Relaxed structures: SrCo2PAs

In SrCo2PAs, one Co atom in 10 was replaced by Zn, Rh or Ir. All runs used one cell of 25 atoms, in which the atoms and the lattice relaxed.

SrCo2PAs (I4mm), spin-polarized, relaxed in r2SCAN (doubtful):
{"group": "I4mm", "cell": {"a": 3.869, "c": 11.552}, "sites": [["As", "2a", 0, 0, 0.6506], ["Co", "4b", 0, 0.5, 0.2602], ["P", "2a", 0, 0, 0.3484], ["Sr", "2a", 0, 0, 0.0001]]}

Zn substituting for Co in SrCo2PAs (I4mm), 1 in 10, spin-polarized, relaxed in PBEsol:
25
Lattice="1.9027 -5.7145 -5.7949 -1.9027 5.7145 -5.7949 5.7356 1.9141 5.7949" pbc="T T T"
Sr 0 0 -11.567
Co 1.908 -0.009 -8.808
Co 0.016 1.92 -8.795
As 0 0 -7.515
Sr 1.913 -1.89 -5.782
Sr 1.889 1.91 -5.788
P -0.104 3.806 -4.174
P 3.937 3.823 -4.174
P 3.811 -3.822 -4.072
P 0 0 -4.079
P 3.828 0.021 -4.072
Co 3.819 -1.9 -3.025
Co 1.92 0.01 -3.041
Co 5.72 -0.006 -3
Co -0.006 1.901 -3.025
Co 3.827 1.923 -3.013
Zn 1.916 3.814 -2.983
As 1.906 -1.887 -1.725
As 5.733 -1.914 -1.725
As 1.909 1.806 -1.619
As 1.924 5.822 -1.619
Sr 3.847 0.004 0.007
Sr 3.822 3.804 0.013
Co 5.741 0.013 2.77
Co 3.815 1.904 2.754

Zn substituting for Co in SrCo2PAs (I4mm), 1 in 10, spin-polarized, relaxed in r2SCAN (doubtful):
25
Lattice="1.9373 -5.8082 -5.8752 -1.9373 5.8082 -5.8752 5.8152 1.9372 5.8752" pbc="T T T"
Sr 0 0 -11.731
Co 1.971 -0.015 -8.921
Co 0.039 1.928 -8.934
As 0 0 -7.666
Sr 1.936 -1.926 -5.863
Sr 1.92 1.933 -5.887
P -0.131 3.881 -4.232
P 4.009 3.865 -4.232
P 3.902 -3.877 -4.061
P 0 0 -4.084
P 3.851 0.006 -4.061
Co 3.876 -1.935 -3.055
Co 1.928 -0.02 -3.054
Co 5.776 0.009 -3.059
Co 0.019 1.956 -3.08
Co 3.845 1.952 -3.046
Zn 1.939 3.873 -3.03
As 1.93 -1.952 -1.808
As 5.822 -1.919 -1.808
As 1.927 1.818 -1.642
As 1.951 5.927 -1.642
Sr 3.895 0.004 -0.012
Sr 3.879 3.863 0.013
Co 5.797 -0.019 2.795
Co 3.887 1.957 2.821

Rh substituting for Co in SrCo2PAs (I4mm), 1 in 10, spin-polarized, relaxed in PBEsol:
25
Lattice="1.9057 -5.7095 -5.8026 -1.9057 5.7095 -5.8026 5.7178 1.9034 5.8026" pbc="T T T"
Sr 0 0 -11.581
Co 1.909 0.009 -8.821
Co 0.041 1.894 -8.807
As 0 0 -7.498
Sr 1.919 -1.899 -5.8
Sr 1.894 1.908 -5.786
P 3.828 -3.801 -4.099
P 0 0 -4.102
P 3.796 -0.005 -4.099
P -0.103 3.814 -4.119
P 3.915 3.799 -4.119
Co 3.812 -1.903 -3.024
Co 1.894 -0.031 -3.037
Co 5.677 0.009 -3.005
Co -0.014 1.908 -3.025
Co 3.809 1.894 -3.018
Rh 1.906 3.806 -3.032
As 1.913 -1.91 -1.703
As 5.71 -1.896 -1.703
As 1.897 1.806 -1.678
As 1.915 5.806 -1.678
Sr 3.824 -0.004 0.016
Sr 3.799 3.803 0.003
Co 5.732 -0.004 2.778
Co 3.824 1.934 2.766

Rh substituting for Co in SrCo2PAs (I4mm), 1 in 10, spin-polarized, relaxed in r2SCAN (doubtful):
25
Lattice="1.9493 -5.833 -5.7814 -1.9493 5.833 -5.7814 5.841 1.942 5.7814" pbc="T T T"
Sr 0 0 -11.554
Co 1.95 -0.009 -8.785
Co 0.042 1.935 -8.773
As 0 0 -7.513
Sr 1.957 -1.945 -5.792
Sr 1.939 1.947 -5.783
P -0.108 3.887 -4.053
P 3.999 3.888 -4.053
P 3.914 -3.891 -4.026
P 0 0 -4.035
P 3.877 0 -4.026
Co 3.895 -1.945 -3.012
Co 1.935 -0.034 -3.022
Co 5.799 0.007 -2.992
Co 0.005 1.946 -3.009
Co 3.891 1.951 -3.004
Rh 1.946 3.888 -3.023
As 1.95 -1.955 -1.744
As 5.84 -1.936 -1.744
As 1.945 1.847 -1.716
As 1.947 5.928 -1.716
Sr 3.902 -0.005 -0.001
Sr 3.884 3.887 -0.011
Co 5.836 -0.004 2.773
Co 3.906 1.976 2.759

Ir substituting for Co in SrCo2PAs (I4mm), 1 in 10, spin-polarized, relaxed in PBEsol:
25
Lattice="1.9037 -5.705 -5.8268 -1.9037 5.705 -5.8268 5.7061 1.9 5.8268" pbc="T T T"
Sr 0 0 -11.622
Co 1.906 0.015 -8.859
Co 0.042 1.891 -8.841
As 0 0 -7.529
Sr 1.913 -1.898 -5.821
Sr 1.886 1.906 -5.81
P 3.819 -3.796 -4.119
P 0 0 -4.125
P 3.791 -0.009 -4.119
P -0.104 3.812 -4.141
P 3.907 3.793 -4.141
Co 1.889 -0.035 -3.054
Co 3.805 -1.902 -3.038
Co 5.664 0.009 -3.014
Co -0.019 1.903 -3.04
Co 3.8 1.885 -3.032
Ir 1.901 3.802 -3.038
As 1.912 -1.908 -1.71
As 5.698 -1.897 -1.71
As 1.89 1.795 -1.681
As 1.912 5.81 -1.681
Sr 3.82 -0.006 0.017
Sr 3.793 3.798 0.005
Co 5.725 -0.003 2.787
Co 3.817 1.935 2.773

Ir substituting for Co in SrCo2PAs (I4mm), 1 in 10, spin-polarized, relaxed in r2SCAN (doubtful):
25
Lattice="1.9455 -5.8304 -5.7977 -1.9455 5.8304 -5.7977 5.8333 1.9424 5.7977" pbc="T T T"
Sr 0 0 -11.582
Co 1.948 -0.006 -8.814
Co 0.05 1.933 -8.794
As 0 0 -7.534
Sr 1.952 -1.942 -5.806
Sr 1.933 1.947 -5.8
P 0 0 -4.05
P -0.108 3.885 -4.066
P 3.995 3.888 -4.066
P 3.909 -3.887 -4.039
P 3.87 -0.001 -4.039
Co 3.889 -1.944 -3.021
Co 1.931 -0.042 -3.034
Co 5.783 0.01 -2.997
Co 0.007 1.944 -3.019
Co 3.885 1.949 -3.016
Ir 1.944 3.886 -3.026
As 1.946 -1.954 -1.749
As 5.832 -1.934 -1.749
As 1.944 1.839 -1.717
As 1.944 5.934 -1.717
Sr 3.901 -0.004 -0.002
Sr 3.881 3.885 -0.008
Co 5.826 -0.002 2.779
Co 3.903 1.984 2.763
